Relaxed structures: NbSn3S7Se

In NbSn3S7Se, one Se atom in 4 was replaced by As, Sb or Te. All runs used one cell of 48 atoms, in which the atoms and the lattice relaxed.

As substituting for Se in NbSn3S7Se (P3m1), 1 in 4, relaxed in r2SCAN+D3(BJ):
{"group": "P3m1", "cell": {"a": 7.217, "c": 23.984}, "sites": [["As", "1a", 0, 0, 0.1258], ["Nb", "1c", "2/3", "1/3", 0.0604], ["Nb", "3d", 0.1613, 0.3227, 0.058], ["S", "1a", 0, 0, 0.6245], ["S", "1b", "1/3", "2/3", 0.0014], ["S", "1b", "1/3", "2/3", 0.2506], ["S", "1b", "1/3", "2/3", 0.5011], ["S", "1b", "1/3", "2/3", 0.7518], ["S", "1c", "2/3", "1/3", 0.3739], ["S", "1c", "2/3", "1/3", 0.8751], ["S", "3d", 0, 0.5, 0.6245], ["S", "3d", 0.1666, 0.3333, 0.8752], ["S", "3d", 0.1667, 0.3333, 0.3739], ["S", "3d", 0.3331, 0.1666, 0.2505], ["S", "3d", 0.3333, 0.1667, 0.5011], ["S", "3d", 0.3334, 0.1667, 0.7518], ["S", "3d", 0.3352, 0.1676, 0.9998], ["Se", "3d", 0.0002, 0.5001, 0.1255], ["Sn", "1a", 0, 0, 0.3123], ["Sn", "1a", 0, 0, 0.8135], ["Sn", "1c", "2/3", "1/3", 0.5629], ["Sn", "3d", 0, 0.5, 0.8135], ["Sn", "3d", 0, 0.5, 0.3123], ["Sn", "3d", 0.1667, 0.3333, 0.5629]]}

As substituting for Se in NbSn3S7Se (P3m1), 1 in 4, relaxed in rVV10:
{"group": "P3m1", "cell": {"a": 7.36, "c": 23.748}, "sites": [["As", "1a", 0, 0, 0.1275], ["Nb", "1c", "2/3", "1/3", 0.0614], ["Nb", "3d", 0.1601, 0.3201, 0.0571], ["S", "1a", 0, 0, 0.6265], ["S", "1b", "1/3", "2/3", 0.0008], ["S", "1b", "1/3", "2/3", 0.2494], ["S", "1b", "1/3", "2/3", 0.4992], ["S", "1b", "1/3", "2/3", 0.7491], ["S", "1c", "2/3", "1/3", 0.3764], ["S", "1c", "2/3", "1/3", 0.8763], ["S", "3d", 0.1666, 0.3332, 0.8762], ["S", "3d", 0.1667, 0.3334, 0.3765], ["S", "3d", 0.3328, 0.1664, 0.2491], ["S", "3d", 0.3334, 0.1667, 0.4992], ["S", "3d", 0.3335, 0.1667, 0.7491], ["S", "3d", 0.336, 0.168, 0.9989], ["S", "3d", 0.5, 0, 0.6265], ["Se", "3d", 0.0009, 0.5005, 0.1268], ["Sn", "1a", 0, 0, 0.3132], ["Sn", "1a", 0, 0, 0.8126], ["Sn", "1c", "2/3", "1/3", 0.563], ["Sn", "3d", 0, 0.5, 0.8127], ["Sn", "3d", 0.0001, 0.5001, 0.3131], ["Sn", "3d", 0.1667, 0.3333, 0.563]]}

As substituting for Se in NbSn3S7Se (P3m1), 1 in 4, relaxed in HSE06+D3(BJ):
{"group": "P3m1", "cell": {"a": 7.124, "c": 23.138}, "sites": [["As", "1a", 0, 0, 0.1294], ["Nb", "1c", "2/3", "1/3", 0.0607], ["Nb", "3d", 0.1614, 0.3228, 0.0589], ["S", "1a", 0, 0, 0.6263], ["S", "1b", "1/3", "2/3", 0.2478], ["S", "1b", "1/3", "2/3", 0.4989], ["S", "1b", "1/3", "2/3", 0.75], ["S", "1b", "1/3", "2/3", 0.9999], ["S", "1c", "2/3", "1/3", 0.3751], ["S", "1c", "2/3", "1/3", 0.8773], ["S", "3d", 0.1667, 0.3334, 0.8774], ["S", "3d", 0.1667, 0.3335, 0.3751], ["S", "3d", 0.3328, 0.1664, 0.2476], ["S", "3d", 0.3333, 0.1667, 0.75], ["S", "3d", 0.3333, 0.1667, 0.4988], ["S", "3d", 0.3349, 0.1675, 0.9982], ["S", "3d", 0.5, 0, 0.6263], ["Se", "3d", 0.5001, 0.0002, 0.1285], ["Sn", "1a", 0, 0, 0.3117], ["Sn", "1a", 0, 0, 0.8138], ["Sn", "1c", "2/3", "1/3", 0.5627], ["Sn", "3d", 0, 0.5, 0.3115], ["Sn", "3d", 0.0001, 0.5, 0.8138], ["Sn", "3d", 0.1667, 0.3333, 0.5627]]}

Sb substituting for Se in NbSn3S7Se (P3m1), 1 in 4, relaxed in r2SCAN+D3(BJ):
{"group": "P3m1", "cell": {"a": 7.219, "c": 24.175}, "sites": [["Nb", "1c", "2/3", "1/3", 0.0548], ["Nb", "3d", 0.169, 0.338, 0.0539], ["S", "1a", 0, 0, 0.6249], ["S", "1b", "1/3", "2/3", 0.2539], ["S", "1b", "1/3", "2/3", 0.5025], ["S", "1b", "1/3", "2/3", 0.7512], ["S", "1b", "1/3", "2/3", 0.9966], ["S", "1c", "2/3", "1/3", 0.3767], ["S", "1c", "2/3", "1/3", 0.8736], ["S", "3d", 0.166, 0.332, 0.376], ["S", "3d", 0.1666, 0.3332, 0.8735], ["S", "3d", 0.3315, 0.1658, 0.9978], ["S", "3d", 0.3333, 0.1667, 0.5025], ["S", "3d", 0.3334, 0.1667, 0.7512], ["S", "3d", 0.3355, 0.1678, 0.2536], ["S", "3d", 0.5, 0, 0.6249], ["Sb", "1a", 0, 0, 0.1343], ["Se", "3d", 0.5017, 0.0034, 0.1219], ["Sn", "1a", 0, 0, 0.3143], ["Sn", "1a", 0, 0, 0.8123], ["Sn", "1c", "2/3", "1/3", 0.5638], ["Sn", "3d", 0, 0.5, 0.3154], ["Sn", "3d", 0.1667, 0.3333, 0.5638], ["Sn", "3d", 0.5, 0.0001, 0.8124]]}

Sb substituting for Se in NbSn3S7Se (P3m1), 1 in 4, relaxed in rVV10:
{"group": "P3m1", "cell": {"a": 7.361, "c": 23.918}, "sites": [["Nb", "1c", "2/3", "1/3", 0.0553], ["Nb", "3d", 0.1692, 0.3384, 0.0541], ["S", "1a", 0, 0, 0.6267], ["S", "1b", "1/3", "2/3", 0.2521], ["S", "1b", "1/3", "2/3", 0.5003], ["S", "1b", "1/3", "2/3", 0.7485], ["S", "1b", "1/3", "2/3", 0.996], ["S", "1c", "2/3", "1/3", 0.3789], ["S", "1c", "2/3", "1/3", 0.8747], ["S", "3d", 0, 0.5, 0.6267], ["S", "3d", 0.166, 0.3319, 0.3782], ["S", "3d", 0.1665, 0.3331, 0.8747], ["S", "3d", 0.3318, 0.1659, 0.9976], ["S", "3d", 0.3334, 0.1667, 0.5003], ["S", "3d", 0.3335, 0.1667, 0.7484], ["S", "3d", 0.3352, 0.1676, 0.2517], ["Sb", "1a", 0, 0, 0.137], ["Se", "3d", 0.5014, 0.0029, 0.1241], ["Sn", "1a", 0, 0, 0.3148], ["Sn", "1a", 0, 0, 0.8114], ["Sn", "1c", "2/3", "1/3", 0.5636], ["Sn", "3d", 0.0002, 0.5001, 0.3158], ["Sn", "3d", 0.1666, 0.3333, 0.5636], ["Sn", "3d", 0.5, 0, 0.8116]]}

Sb substituting for Se in NbSn3S7Se (P3m1), 1 in 4, relaxed in HSE06+D3(BJ):
{"group": "P3m1", "cell": {"a": 7.124, "c": 23.313}, "sites": [["Nb", "1c", "2/3", "1/3", 0.0557], ["Nb", "3d", 0.1699, 0.3398, 0.055], ["S", "1a", 0, 0, 0.6266], ["S", "1b", "1/3", "2/3", 0.2509], ["S", "1b", "1/3", "2/3", 0.5001], ["S", "1b", "1/3", "2/3", 0.7494], ["S", "1b", "1/3", "2/3", 0.9951], ["S", "1c", "2/3", "1/3", 0.3779], ["S", "1c", "2/3", "1/3", 0.8759], ["S", "3d", 0, 0.5, 0.6266], ["S", "3d", 0.1658, 0.3317, 0.377], ["S", "3d", 0.1665, 0.3331, 0.8758], ["S", "3d", 0.3313, 0.1657, 0.9966], ["S", "3d", 0.3333, 0.1666, 0.5002], ["S", "3d", 0.3335, 0.1667, 0.7494], ["S", "3d", 0.3362, 0.1681, 0.2505], ["Sb", "1a", 0, 0, 0.1376], ["Se", "3d", 0.502, 0.0041, 0.1254], ["Sn", "1a", 0, 0, 0.3131], ["Sn", "1a", 0, 0, 0.8126], ["Sn", "1c", "2/3", "1/3", 0.5635], ["Sn", "3d", 0.1667, 0.3333, 0.5635], ["Sn", "3d", 0.5, 0, 0.3146], ["Sn", "3d", 0.5, 0.0001, 0.8127]]}

Te substituting for Se in NbSn3S7Se (P3m1), 1 in 4, relaxed in r2SCAN+D3(BJ):
{"group": "P3m1", "cell": {"a": 7.226, "c": 24.168}, "sites": [["Nb", "1c", "2/3", "1/3", 0.0526], ["Nb", "3d", 0.1721, 0.3443, 0.0546], ["S", "1a", 0, 0, 0.6251], ["S", "1b", "1/3", "2/3", 0.2541], ["S", "1b", "1/3", "2/3", 0.5028], ["S", "1b", "1/3", "2/3", 0.7512], ["S", "1b", "1/3", "2/3", 0.995], ["S", "1c", "2/3", "1/3", 0.3768], ["S", "1c", "2/3", "1/3", 0.8735], ["S", "3d", 0, 0.5, 0.6251], ["S", "3d", 0.1663, 0.3327, 0.3765], ["S", "3d", 0.1666, 0.3332, 0.8735], ["S", "3d", 0.3308, 0.1654, 0.9974], ["S", "3d", 0.3333, 0.1667, 0.5028], ["S", "3d", 0.3334, 0.1667, 0.7512], ["S", "3d", 0.3349, 0.1674, 0.2542], ["Se", "3d", 0.5017, 0.0034, 0.1214], ["Sn", "1a", 0, 0, 0.3151], ["Sn", "1a", 0, 0, 0.8124], ["Sn", "1c", "2/3", "1/3", 0.5641], ["Sn", "3d", 0.0001, 0.5001, 0.3157], ["Sn", "3d", 0.1667, 0.3333, 0.5641], ["Sn", "3d", 0.5, 0, 0.8124], ["Te", "1a", 0, 0, 0.1308]]}

Te substituting for Se in NbSn3S7Se (P3m1), 1 in 4, relaxed in rVV10:
{"group": "P3m1", "cell": {"a": 7.37, "c": 23.913}, "sites": [["Nb", "1c", "2/3", "1/3", 0.0519], ["Nb", "3d", 0.1739, 0.3479, 0.055], ["S", "1a", 0, 0, 0.6268], ["S", "1b", "1/3", "2/3", 0.2524], ["S", "1b", "1/3", "2/3", 0.5006], ["S", "1b", "1/3", "2/3", 0.7485], ["S", "1b", "1/3", "2/3", 0.994], ["S", "1c", "2/3", "1/3", 0.3792], ["S", "1c", "2/3", "1/3", 0.8746], ["S", "3d", 0, 0.5, 0.6268], ["S", "3d", 0.1664, 0.3327, 0.3788], ["S", "3d", 0.1666, 0.3332, 0.8747], ["S", "3d", 0.3302, 0.1651, 0.9973], ["S", "3d", 0.3333, 0.1666, 0.5006], ["S", "3d", 0.3334, 0.1667, 0.7485], ["S", "3d", 0.3352, 0.1676, 0.2526], ["Se", "3d", 0.502, 0.004, 0.1235], ["Sn", "1a", 0, 0, 0.3156], ["Sn", "1a", 0, 0, 0.8115], ["Sn", "1c", "2/3", "1/3", 0.5638], ["Sn", "3d", 0.0001, 0.5001, 0.3162], ["Sn", "3d", 0.1667, 0.3333, 0.5639], ["Sn", "3d", 0.5, 0, 0.8116], ["Te", "1a", 0, 0, 0.1326]]}

Te substituting for Se in NbSn3S7Se (P3m1), 1 in 4, relaxed in HSE06+D3(BJ):
{"group": "P3m1", "cell": {"a": 7.132, "c": 23.317}, "sites": [["Nb", "1c", "2/3", "1/3", 0.0538], ["Nb", "3d", 0.1727, 0.3454, 0.0555], ["S", "1a", 0, 0, 0.6268], ["S", "1b", "1/3", "2/3", 0.2512], ["S", "1b", "1/3", "2/3", 0.5004], ["S", "1b", "1/3", "2/3", 0.7495], ["S", "1b", "1/3", "2/3", 0.9933], ["S", "1c", "2/3", "1/3", 0.378], ["S", "1c", "2/3", "1/3", 0.8758], ["S", "3d", 0, 0.5, 0.6268], ["S", "3d", 0.1662, 0.3323, 0.3775], ["S", "3d", 0.1665, 0.3331, 0.8758], ["S", "3d", 0.3313, 0.1656, 0.9961], ["S", "3d", 0.3333, 0.1667, 0.5004], ["S", "3d", 0.3335, 0.1667, 0.7495], ["S", "3d", 0.3355, 0.1678, 0.2513], ["Se", "3d", 0.5018, 0.0036, 0.1249], ["Sn", "1a", 0, 0, 0.314], ["Sn", "1a", 0, 0, 0.8126], ["Sn", "1c", "2/3", "1/3", 0.5638], ["Sn", "3d", 0.0001, 0.5001, 0.3149], ["Sn", "3d", 0.1667, 0.3333, 0.5638], ["Sn", "3d", 0.5, 0.0001, 0.8128], ["Te", "1a", 0, 0, 0.1335]]}
